Crystal record: Y2Ni2Cu (Immm)

Y2Ni2Cu was built from Y2Ir2Cu (Immm) by replacing Ir by Ni.

Our DFT code relaxed the cell in PBEsol, with our DFT code's soft PAW datasets, plane waves to 420 eV, Gaussian smearing of 0.1 eV. A copy was also relaxed with the hybrid HSE06 (our DFT code) and the machine-learned potential PET-OMat-S.

Computing times, on virtual CPUs of a shared AMD EPYC server
Method | k-points | One run
PBEsol (our DFT code) | 10×10×10 | 58 s on 1 CPU
r2SCAN (our DFT code) | 10×10×10 | 60 s on 1 CPU
v2-sregTM (VASP) | 10×10×10 | not given
HSE06 (our DFT code) | 8×8×8 | 48 s on 6 CPUs
HSEsol (our DFT code) | 8×8×8 | 52 s on 6 CPUs
PET-OMat-S | n/a | under 1 s on 1 CPU
PBEsol+DMFT (w2dynamics) | 10×10×10 | not given
One run is the wall time to compute the 5-atom cell from scratch, at fixed geometry with those k-points, plus any analysis of its bands, orbitals and charges, which differs between methods. DMFT's k-points and times are for primitive cells, which can have fewer atoms, and one run covers its bands and all the iterations of its loop.

The properties listed below are for a state with no moment on Ni. HSE06 tends to make a metal's bands too wide and its moments too large, so a GGA is often nearer to measurement. The density of states is a broadened average over interpolated bands, and can be 20% or more from the value at the Fermi level itself.

data_Y2Ni2Cu
_symmetry_space_group_name_H-M 'Immm'
_symmetry_Int_Tables_number 71
_cell_length_a 4.111
_cell_length_b 5.225
_cell_length_c 8.037
_cell_angle_alpha 90
_cell_angle_beta 90
_cell_angle_gamma 90
loop_
_atom_site_label
_atom_site_fract_x
_atom_site_fract_y
_atom_site_fract_z
Cu1 0.5 0 0
Y1 0 0 0.2975
Ni1 0 0.2669 0

Formation energy (eV/atom): PBEsol gives −0.379, HSE06 gives −0.376, PET-OMat-S gives −0.395
Volume per atom (Å³): PBEsol gives 17.26, HSE06 gives 18.04, PET-OMat-S gives 17.96
Bulk modulus (GPa): PBEsol gives 103, HSE06 gives 90, PET-OMat-S gives 91
Density of states at E_F (states/eV per atom): PBEsol gives 0.61, HSE06 gives 0.41
Shear modulus (GPa): PBEsol gives 29, HSE06 gives 22, PET-OMat-S gives 29
Debye temperature from elasticity (K): PBEsol gives 264, HSE06 gives 236, PET-OMat-S gives 266

It has no band gap in PBEsol, and the states at the Fermi level are mainly Y d and Ni d. It has none in HSE06 or HSEsol either. Dynamical mean-field theory (PBEsol+DMFT in w2dynamics; U = 8.5 eV and J = 0.93 eV on Ni d) describes the paramagnet at 600 K. Such results depend on U and J. The paramagnet is a Fermi liquid. It has a mass enhancement of 1.1 and no large unscreened d moment.

At 0 K, PBEsol finds no imaginary vibration at the zone centre.